Relaxed structures: YB6

In YB6, one Y atom in 8 was replaced by Mg or Sb. All runs used one cell of 56 atoms, in which the atoms and the lattice relaxed.

Mg substituting for Y in YB6 (Pm-3m), 1 in 8, relaxed in r2SCAN:
{"group": "P4mm", "cell": {"a": 8.186, "c": 8.218}, "sites": [["B", "4d", 0.2493, 0.2493, 0.8984], ["B", "4d", 0.2495, 0.2495, 0.0977], ["B", "4d", 0.2508, 0.2508, 0.5968], ["B", "4d", 0.2513, 0.2513, 0.3982], ["B", "8g", 0.0997, 0.2499, 0.7481], ["B", "8g", 0.1001, 0.2504, 0.25], ["B", "8g", 0.25, 0.4003, 0.2466], ["B", "8g", 0.2503, 0.4007, 0.7476], ["Mg", "1a", 0, 0, 0.0998], ["Y", "1a", 0, 0, 0.5317], ["Y", "1b", 0.5, 0.5, 0.5133], ["Y", "1b", 0.5, 0.5, 0.983], ["Y", "2c", 0, 0.5, 0.5102], ["Y", "2c", 0, 0.5, 0.9745]]}

Mg substituting for Y in YB6 (Pm-3m), 1 in 8, relaxed in PBEsol:
{"group": "P4mm", "cell": {"a": 8.161, "c": 8.195}, "sites": [["B", "4d", 0.2492, 0.2492, 0.8986], ["B", "4d", 0.2494, 0.2494, 0.0978], ["B", "4d", 0.251, 0.251, 0.5967], ["B", "4d", 0.2516, 0.2516, 0.3984], ["B", "8g", 0.0997, 0.2499, 0.7478], ["B", "8g", 0.1001, 0.2506, 0.2505], ["B", "8g", 0.2501, 0.4004, 0.2466], ["B", "8g", 0.2503, 0.4008, 0.7478], ["Mg", "1a", 0, 0, 0.0981], ["Y", "1a", 0, 0, 0.5314], ["Y", "1b", 0.5, 0.5, 0.5147], ["Y", "1b", 0.5, 0.5, 0.9827], ["Y", "2c", 0, 0.5, 0.5112], ["Y", "2c", 0, 0.5, 0.9716]]}

Mg substituting for Y in YB6 (Pm-3m), 1 in 8, relaxed in r2SCAN+rVV10:
{"group": "P4mm", "cell": {"a": 8.176, "c": 8.205}, "sites": [["B", "4d", 0.2491, 0.2491, 0.8985], ["B", "4d", 0.2493, 0.2493, 0.0976], ["B", "4d", 0.2509, 0.2509, 0.5969], ["B", "4d", 0.2513, 0.2513, 0.3984], ["B", "8g", 0.0996, 0.2498, 0.7481], ["B", "8g", 0.1, 0.2504, 0.2502], ["B", "8g", 0.25, 0.4004, 0.2466], ["B", "8g", 0.2502, 0.4007, 0.7479], ["Mg", "1a", 0, 0, 0.0957], ["Y", "1a", 0, 0, 0.5292], ["Y", "1b", 0.5, 0.5, 0.5122], ["Y", "1b", 0.5, 0.5, 0.9845], ["Y", "2c", 0, 0.5, 0.5095], ["Y", "2c", 0, 0.5, 0.9764]]}

Mg substituting for Y in YB6 (Pm-3m), 1 in 8, relaxed in HSE06:
{"group": "P4mm", "cell": {"a": 8.172, "c": 8.207}, "sites": [["B", "4d", 0.2492, 0.2492, 0.8983], ["B", "4d", 0.2494, 0.2494, 0.0979], ["B", "4d", 0.2508, 0.2508, 0.5969], ["B", "4d", 0.2513, 0.2513, 0.398], ["B", "8g", 0.0999, 0.2498, 0.7481], ["B", "8g", 0.1004, 0.2504, 0.2501], ["B", "8g", 0.25, 0.4001, 0.2466], ["B", "8g", 0.2502, 0.4006, 0.7476], ["Mg", "1a", 0, 0, 0.0994], ["Y", "1a", 0, 0, 0.5313], ["Y", "1b", 0.5, 0.5, 0.5153], ["Y", "1b", 0.5, 0.5, 0.9804], ["Y", "2c", 0, 0.5, 0.5128], ["Y", "2c", 0, 0.5, 0.9719]]}

Sb substituting for Y in YB6 (Pm-3m), 1 in 8, relaxed in r2SCAN:
{"group": "Pm-3m", "cell": {"a": 8.207}, "sites": [["B", "24m", 0.1002, 0.2509, 0.2509], ["B", "24m", 0.2508, 0.2508, 0.4009], ["Sb", "1a", 0, 0, 0], ["Y", "1b", 0.5, 0.5, 0.5], ["Y", "3c", 0, 0.5, 0.5], ["Y", "3d", 0, 0, 0.5]]}

Sb substituting for Y in YB6 (Pm-3m), 1 in 8, relaxed in PBEsol:
{"group": "Pm-3m", "cell": {"a": 8.177}, "sites": [["B", "24m", 0.1, 0.2508, 0.2508], ["B", "24m", 0.2506, 0.2506, 0.401], ["Sb", "1a", 0, 0, 0], ["Y", "1b", 0.5, 0.5, 0.5], ["Y", "3c", 0, 0.5, 0.5], ["Y", "3d", 0, 0, 0.5]]}

Sb substituting for Y in YB6 (Pm-3m), 1 in 8, relaxed in r2SCAN+rVV10:
{"group": "Pm-3m", "cell": {"a": 8.197}, "sites": [["B", "24m", 0.1001, 0.2509, 0.2509], ["B", "24m", 0.2507, 0.2507, 0.401], ["Sb", "1a", 0, 0, 0], ["Y", "1b", 0.5, 0.5, 0.5], ["Y", "3c", 0, 0.5, 0.5], ["Y", "3d", 0, 0, 0.5]]}

Sb substituting for Y in YB6 (Pm-3m), 1 in 8, relaxed in HSE06:
{"group": "Pm-3m", "cell": {"a": 8.189}, "sites": [["B", "24m", 0.1003, 0.2508, 0.2508], ["B", "24m", 0.2507, 0.2507, 0.4008], ["Sb", "1a", 0, 0, 0], ["Y", "1b", 0.5, 0.5, 0.5], ["Y", "3c", 0, 0.5, 0.5], ["Y", "3d", 0, 0, 0.5]]}
